Relaxed structures: BaSr3Si4N8

Biaxial strain was applied to BaSr3Si4N8 in the (001) plane. Positive strain is tensile. Indices refer to the conventional cell of the ordered crystal (Cm). The atoms and the rest of the lattice relaxed, so that the only stress is the imposed one.

BaSr3Si4N8 (Cm), -1.5% biaxial strain in the (001) plane, relaxed in PBEsol (VASP):
{"group": "Cm", "cell": {"a": 10.93, "b": 5.445, "c": 7.379, "beta": 90.46}, "sites": [["Ba", "2a", 0.3322, 0.5, 0.4295], ["N", "2a", 0.1027, 0.5, 0.5925], ["N", "2a", 0.1059, 0, 0.9096], ["N", "2a", 0.3955, 0, 0.4105], ["N", "2a", 0.3966, 0.5, 0.0843], ["N", "4b", 0.1114, 0.2506, 0.2504], ["N", "4b", 0.3872, 0.2468, 0.754], ["Si", "2a", 0.0527, 0.5, 0.3602], ["Si", "2a", 0.0549, 0, 0.1393], ["Si", "2a", 0.4454, 0, 0.642], ["Si", "2a", 0.4466, 0.5, 0.858], ["Sr", "2a", 0.1684, 0.5, 0.9322], ["Sr", "2a", 0.1688, 0, 0.5694], ["Sr", "2a", 0.333, 0, 0.0637]]}

BaSr3Si4N8 (Cm), +1.5% biaxial strain in the (001) plane, relaxed in PBEsol (VASP):
{"group": "Cm", "cell": {"a": 11.263, "b": 5.611, "c": 7.261, "beta": 90.49}, "sites": [["Ba", "2a", 0.3298, 0.5, 0.4312], ["N", "2a", 0.0997, 0.5, 0.5953], ["N", "2a", 0.1031, 0, 0.9067], ["N", "2a", 0.3983, 0, 0.407], ["N", "2a", 0.4001, 0.5, 0.0874], ["N", "4b", 0.1096, 0.2506, 0.2507], ["N", "4b", 0.3901, 0.2466, 0.7542], ["Si", "2a", 0.0527, 0.5, 0.3593], ["Si", "2a", 0.0553, 0, 0.1405], ["Si", "2a", 0.4454, 0, 0.6425], ["Si", "2a", 0.4468, 0.5, 0.8572], ["Sr", "2a", 0.1681, 0.5, 0.9346], ["Sr", "2a", 0.1685, 0, 0.5671], ["Sr", "2a", 0.3328, 0, 0.0615]]}

BaSr3Si4N8 (Cm), +3% biaxial strain in the (001) plane, relaxed in PBEsol (VASP):
{"group": "Cm", "cell": {"a": 11.429, "b": 5.694, "c": 7.207, "beta": 90.5}, "sites": [["Ba", "2a", 0.3288, 0.5, 0.432], ["N", "2a", 0.0983, 0.5, 0.5965], ["N", "2a", 0.1017, 0, 0.9052], ["N", "2a", 0.3998, 0, 0.4053], ["N", "2a", 0.4018, 0.5, 0.0891], ["N", "4b", 0.1087, 0.2506, 0.2508], ["N", "4b", 0.3916, 0.2466, 0.7544], ["Si", "2a", 0.0528, 0.5, 0.3589], ["Si", "2a", 0.0554, 0, 0.1409], ["Si", "2a", 0.4455, 0, 0.6426], ["Si", "2a", 0.4469, 0.5, 0.8569], ["Sr", "2a", 0.1675, 0.5, 0.9355], ["Sr", "2a", 0.168, 0, 0.5661], ["Sr", "2a", 0.333, 0, 0.0606]]}

BaSr3Si4N8 (Cm), +3% biaxial strain in the (001) plane, other dimensions held, relaxed in PBEsol (VASP):
{"group": "Cm", "cell": {"a": 11.429, "b": 5.694, "c": 7.318, "beta": 90.49}, "sites": [["Ba", "2a", 0.3301, 0.5, 0.4316], ["N", "2a", 0.0992, 0.5, 0.5937], ["N", "2a", 0.1025, 0, 0.9085], ["N", "2a", 0.3991, 0, 0.4083], ["N", "2a", 0.4009, 0.5, 0.0864], ["N", "4b", 0.1063, 0.2507, 0.2509], ["N", "4b", 0.3941, 0.2467, 0.7541], ["Si", "2a", 0.052, 0.5, 0.3594], ["Si", "2a", 0.0546, 0, 0.1407], ["Si", "2a", 0.4464, 0, 0.6421], ["Si", "2a", 0.4477, 0.5, 0.8576], ["Sr", "2a", 0.1659, 0.5, 0.9354], ["Sr", "2a", 0.1662, 0, 0.5664], ["Sr", "2a", 0.3347, 0, 0.0599]]}
